Crystal record: Sc6Y3GaN10 (Amm2)

This crystal was built from Sc3In2N5 (I4/mmm; itself made from ScN by substitution) by replacing In by Ga, then replacing 75% of the Ga by Y in an ordered pattern.

PBEsol: plane-wave DFT (Quantum ESPRESSO), gave the structure
PET-MAD-S 1.6: machine-learned potential, relaxed for itself

Computing times, on virtual CPUs of a shared server
Method | k-points | One run
PBEsol (Quantum ESPRESSO) | 5×5×5 | 4.8 min on 8 CPUs
PET-MAD-S 1.6 | n/a | under 1 s on 1 CPU
One run is the wall time to compute the 20-atom cell from scratch, at fixed geometry with those k-points, plus any analysis of its bands, orbitals and charges, which differs between methods.

A machine-learned potential finds that this structure, once disturbed, distorts and gains at least 8 meV per atom.

The crystal is orthorhombic (Amm2). Its primitive cell in POSCAR format:
Sc6Y3GaN10
1.0
0 3.2443 -3.2443
0 -3.2419 -3.2419
-11.5292 1.621 1.621
N Sc Y Ga
10 6 3 1
Direct
0.5 0.406 0.812
0 0.907 0.814
0 0.3118 0.6236
0.5 0.8033 0.6065
0.5 0.1935 0.387
0 0.6945 0.3891
0 0.0986 0.1973
0.5 0.5953 0.1905
0 0.5023 0.0046
0.5 0.0009 0.0018
0 0.9998 0.9996
0.5 0.5002 0.0003
0 0.4045 0.809
0.5 0.9052 0.8104
0.5 0.0961 0.1921
0 0.5957 0.1915
0.5 0.3018 0.6036
0 0.8014 0.6027
0.5 0.696 0.392
0 0.1862 0.3724

Property | Method and value
Band gap (eV) | PBEsol gives 0.07
Formation energy (eV/atom) | PBEsol gives −1.757, PET-MAD-S 1.6 gives −1.879
Volume per atom (Å³) | PBEsol gives 12.13, PET-MAD-S 1.6 gives 12.35

The PBEsol gap is so narrow that the bands may be crossed or inverted.

At 0 K, PET-MAD-S 1.6 finds it unstable, with imaginary vibration at the zone centre (down to 187i cm⁻¹).